Crystal record: Sr2Ca2Mg2Sb2AsP (Cm)

This crystal was built from SrCaMgP2 (Cmc21) by replacing 25% of the P by As in an ordered pattern, then replacing 66.7% of the P by Sb in an ordered pattern.

How was it computed?
We optimised the atoms and lattice with plane-wave HSE06, keeping the symmetry. For comparison we relaxed it with r2SCAN and the machine-learned potential MACE-MPA-0.

Computing times, on virtual CPUs of a shared Intel Xeon server
Method | k-points | One run
HSE06 | 4×3×4 | 3.7 min on 2 CPUs
r2SCAN | 6×4×6 | 2.2 min on 2 CPUs
r2SCAN+D3(BJ) | 6×4×6 | 2.1 min on 2 CPUs
HISS | 4×3×4 | 3.5 min on 2 CPUs
MACE-MPA-0 | n/a | under 1 s on 1 CPU
One run is the wall time to compute the 10-atom cell from scratch, at fixed geometry with those k-points, plus any analysis of its bands, orbitals and charges, which differs between methods. Semilocal runs correct the energies, forces and stresses of HSE06 and HISS for a coarse k-mesh, and a single run's time leaves them out.

Spin-orbit coupling is left out of the properties listed below, though the crystal holds Sb. The formation energy's elemental references include orthorhombic P. The HSE06 k-mesh is coarse, which can put its gap about 0.05 eV off.

Where are the atoms?
data_Sr2Ca2Mg2Sb2AsP
_symmetry_space_group_name_H-M 'Cm'
_symmetry_Int_Tables_number 8
_cell_length_a 17.588
_cell_length_b 4.527
_cell_length_c 7.212
_cell_angle_alpha 90
_cell_angle_beta 90.96
_cell_angle_gamma 90
loop_
_atom_site_label
_atom_site_fract_x
_atom_site_fract_y
_atom_site_fract_z
Mg1 0.5939 0 0.3242
Mg2 0.4042 0 0.86
As1 0.8321 0 0.9416
Sb1 0.1706 0 0.449
P1 0.5537 0 0.9718
Sb2 0.4391 0 0.4652
Ca1 0.9752 0 0.1697
Ca2 0.0261 0 0.6934
Sr1 0.8036 0 0.4933
Sr2 0.2015 0 0.9788

What does the calculation predict?
Method | Band gap (eV) | Formation energy (eV/atom) | Volume per atom (Å³) | Bulk modulus (GPa)
HSE06 | 1.34 | −1.109 | 28.70 | n/a
r2SCAN | 1.11 | −1.178 | 28.72 | n/a
MACE-MPA-0 | n/a | −0.972 | 28.71 | 38

In HSE06 the gap is indirect. PBEsol in a DFT program disagrees on the band gap, giving 0.58 eV.

What is known of its stability?
At 0 K, HSE06 finds no imaginary vibration at the zone centre. Its HSE06 energy of mixing from Sr2Ca2Mg2AsP3 and Sr2Ca2Mg2Sb3As in the Cm structure is +21 meV/atom.